Computed properties of NaHg2SI (P4/mmm)

NaHg2SI was built from Ag3SI (R32) by relaxing it anew from a structure of space group R3, then replacing Ag by Na, then relaxing it anew from a structure of space group R32, then replacing 66.7% of the Na by Hg in an ordered pattern.

Structure relaxed by PBE in the program VASP. Relaxed separately: the machine-learned potential PET-OMAD-S and r2SCAN (our DFT code).

Computing times, on virtual CPUs of a shared Intel Xeon (Granite Rapids) server
Method | k-points | One run
PBE (VASP) | 7×7×7 | not given
r2SCAN (our DFT code) | 7×7×7 | 21 s on 1 CPU
HSE06 (our DFT code) | 4×4×4 | 97 s on 2 CPUs
PET-OMAD-S | n/a | under 1 s on 1 CPU
One run is the wall time to compute the 5-atom cell from scratch, at fixed geometry with those k-points, plus any analysis of its bands, orbitals and charges, which differs between methods.

A machine-learned potential finds that this structure, once disturbed, distorts and gains at least 144 meV per atom. The density of states is a broadened average over interpolated bands, and can be 20% or more from the value at the Fermi level itself. The orbitals' densities at the program's own Fermi level add up to more than the PBE density of states. Two such values in three are over 10% too low, and some by half. PBE: This metal's shear constants change too much with the k-mesh or smearing to give. The formation energy's elemental references include the I2 molecule and the S8 molecule.

data_NaHg2SI
_symmetry_space_group_name_H-M 'P4/mmm'
_symmetry_Int_Tables_number 123
_cell_length_a 5.308
_cell_length_b 5.308
_cell_length_c 5.641
_cell_angle_alpha 90
_cell_angle_beta 90
_cell_angle_gamma 90
loop_
_atom_site_label
_atom_site_fract_x
_atom_site_fract_y
_atom_site_fract_z
S1 0 0 0
Hg1 0 0.5 0
Na1 0 0 0.5
I1 0.5 0.5 0.5

Property | Method and value
Formation energy (eV/atom) | PBE gives −0.439, PET-OMAD-S gives −0.414, r2SCAN gives −0.534
Volume per atom (Å³) | PBE gives 31.79, PET-OMAD-S gives 29.33, r2SCAN gives 30.65
Bulk modulus (GPa) | PBE gives 22, PET-OMAD-S gives 26, r2SCAN gives 26
Density of states within 0.4 eV of E_F (states/eV per atom) | PBE gives 0.16, r2SCAN gives 0.15

It has no band gap in PBE, and the states at the Fermi level are mainly Hg s and S p.

At 0 K, PBE in our DFT code finds it unstable, with imaginary vibration at the zone centre (down to 51i cm⁻¹).